Relaxed structures: WSSe

In WSSe, a fraction x of the W atoms was replaced by Re. Every composition used one cell of 12 atoms with 4 of these sites, and the atoms and the lattice relaxed.

ReWS2Se2 (Pm), relaxed in PBE+D3(BJ) (GPAW):
{"group": "Pm", "cell": {"a": 5.554, "b": 3.172, "c": 6.47, "beta": 106.68}, "sites": [["Re", "1a", 0.9828, 0, 0.0112], ["S", "1a", 0.7578, 0, 0.2716], ["S", "1b", 0.2493, 0.5, 0.2481], ["Se", "1a", 0.5722, 0, 0.7204], ["Se", "1b", 0.0823, 0.5, 0.7398], ["W", "1b", 0.5236, 0.5, 0.0129]]}

ReSSe (R3m), relaxed in PBE+D3(BJ) (GPAW):
{"group": "R3m", "cell": {"a": 3.128, "c": 18.88}, "sites": [["Re", "3a", 0, 0, 0.0059], ["S", "3a", 0, 0, 0.7532], ["Se", "3a", 0, 0, 0.5749]]}
